Computed properties of Hf5Ru4Co (P4/mmm)

The starting structure is a calculated one from the Alexandria database (agm003639680).

How was it computed?
The geometry is from r2SCAN (our DFT code, 500 eV cutoff) under symmetry constraints. Single-point runs followed with the hybrid HSE06 (our DFT code). Values from PBEsol (our DFT code) and the machine-learned potential PET-OMat-S follow a separate relaxation.

Computing times, on virtual CPUs of a shared AMD EPYC server
Method | k-points | One run
r2SCAN (our DFT code) | 9×9×2 | 73 s on 1 CPU
r2SCAN (VASP) | 9×9×2 | not given
PBEsol (our DFT code) | 9×9×2 | 44 s on 1 CPU
MGGAC (VASP) | 9×9×2 | not given
r2SCAN+rVV10 (our DFT code) | 9×9×2 | 39 s on 1 CPU
HSE06 (our DFT code) | 9×9×2 | 40 s on 8 CPUs
PET-OMat-S | n/a | under 1 s on 1 CPU
One run is the wall time to compute the 10-atom cell from scratch, at fixed geometry with those k-points, plus any analysis of its bands, orbitals and charges, which differs between methods.

The properties listed below are for a state with no moment on Co. HSE06 tends to make a metal's bands too wide and its moments too large, so a GGA is often nearer to measurement. The density of states is a broadened average over interpolated bands, and can be 20% or more from the value at the Fermi level itself.

Where are the atoms?
The crystal is tetragonal (P4/mmm). Its primitive cell in extended XYZ format, in Å:
10
Lattice="3.2235 0 0 0 3.2235 0 0 0 15.9408" pbc="T T T"
Co 1.612 1.612 7.97
Ru 1.612 1.612 1.618
Ru 1.612 1.612 14.323
Ru 1.612 1.612 4.851
Ru 1.612 1.612 11.09
Hf 0 0 0
Hf 0 0 3.228
Hf 0 0 12.713
Hf 0 0 6.449
Hf 0 0 9.492

What does the calculation predict?
Property | r2SCAN | HSE06 | PBEsol | PET-OMat-S
Formation energy (eV/atom) | −0.736 | n/a | −0.679 | −0.706
Volume per atom (Å³) | 16.56 | n/a | 16.24 | 16.80
Bulk modulus (GPa) | n/a | n/a | 206 | 184
Density of states at E_F (states/eV per atom) | 0.37 | 0.24 | 0.41 | n/a
Shear modulus (GPa) | n/a | n/a | 94 | 87
Debye temperature from elasticity (K) | n/a | n/a | 342 | 331
Highest phonon at Γ (cm⁻¹) | n/a | n/a | 216 | 208

It has no band gap in r2SCAN, and the states at the Fermi level are mainly Hf d, Co d and Ru d. It has none in HSE06 either.

What is known of its stability?
At 0 K, PBEsol finds no imaginary vibration at the zone centre.